Tetragonal Li2CuVS4 from first principles

This crystal was derived from Cu3VS4 (P-43m) by replacing 66.7% of the Cu by Li in an ordered pattern.

How was it computed?
The geometry is from PBEsol (GPAW, 550 eV cutoff) under symmetry constraints. Values from the machine-learned potential PET-OMAD-S, LAK (VASP) and BLYP (VASP) follow a separate relaxation.

Computing times, on virtual CPUs of a shared server
Method | k-points | One run
PBEsol (GPAW) | 5×5×5 | 77 s on 2 CPUs
BLYP (VASP) | 5×5×5 | not given
LAK (VASP) | 5×5×5 | not given
PET-OMAD-S | n/a | under 1 s on 1 CPU
One run is the wall time to compute the 8-atom cell from scratch, at fixed geometry with those k-points, plus any analysis of its bands, orbitals and charges, which differs between methods.

The formation energy's elemental references include the S8 molecule.

Where are the atoms?
The crystal is tetragonal, P-42m (No. 111), with a = 5.935 Å, c = 5.302 Å. Its sites are S 4n (0.212, 0.212, 0.767); V 1a (0, 0, 0); Li 2e (0, 1/2, 0); Cu 1c (0, 0, 1/2).

What is known of its stability?
At 0 K, PBEsol finds no imaginary vibration at the zone centre, though PET-OMAD-S finds a vibration that is very soft or unstable.

What does the calculation predict?
Property | Method and value
Band gap (eV) | PBEsol gives 1.21, LAK gives 1.54, BLYP gives 1.20
Formation energy (eV/atom) | PBEsol gives −0.936, PET-OMAD-S gives −0.948, LAK gives −1.156, BLYP gives −1.089
Volume per atom (Å³) | PBEsol gives 23.34, PET-OMAD-S gives 23.02, LAK gives 23.74, BLYP gives 25.64
Bulk modulus (GPa) | PBEsol gives 18, PET-OMAD-S gives 18
Harmonic-mean electron mass (m_e) | PBEsol gives 2.024, LAK gives 2.258, BLYP gives 2.510
Harmonic-mean hole mass (m_e) | LAK gives 1.81, BLYP gives 1.80

In PBEsol the gap is indirect; the valence edge is mainly S p and Cu d; the conduction edge is mainly V d.